Relaxed structures: HfZrN2

In HfZrN2, every Zr atom was replaced by Ti, Ge or Ta. Each began in the structure of HfZrN2, and the atoms and the lattice relaxed within its symmetry.

HfGeN2 (P-6m2), unstable to distortion according to a learned potential, relaxed in PBE (GPAW):
{"group": "P-6m2", "cell": {"a": 3.164, "c": 5.868}, "sites": [["Ge", "1e", "2/3", "1/3", 0], ["Hf", "1b", 0, 0, 0.5], ["N", "2h", "1/3", "2/3", 0.2802]]}

HfGeN2 (P-6m2), unstable to distortion according to a learned potential, relaxed in r2SCAN (our DFT code):
{"group": "P-6m2", "cell": {"a": 3.149, "c": 5.856}, "sites": [["Ge", "1e", "2/3", "1/3", 0], ["Hf", "1b", 0, 0, 0.5], ["N", "2h", "1/3", "2/3", 0.282]]}

HfTiN2 (P-6m2), held on the lattice of HfZrN2, relaxed in PBEsol (our DFT code):
{"group": "P-6m2", "cell": {"a": 3.145, "c": 5.416}, "sites": [["Hf", "1b", 0, 0, 0.5], ["N", "2h", "1/3", "2/3", 0.2428], ["Ti", "1e", "2/3", "1/3", 0]]}

HfTiN2 (P-6m2), held on the lattice of HfZrN2, relaxed in r2SCAN (our DFT code):
{"group": "P-6m2", "cell": {"a": 3.164, "c": 5.459}, "sites": [["Hf", "1b", 0, 0, 0.5], ["N", "2h", "1/3", "2/3", 0.2444], ["Ti", "1e", "2/3", "1/3", 0]]}
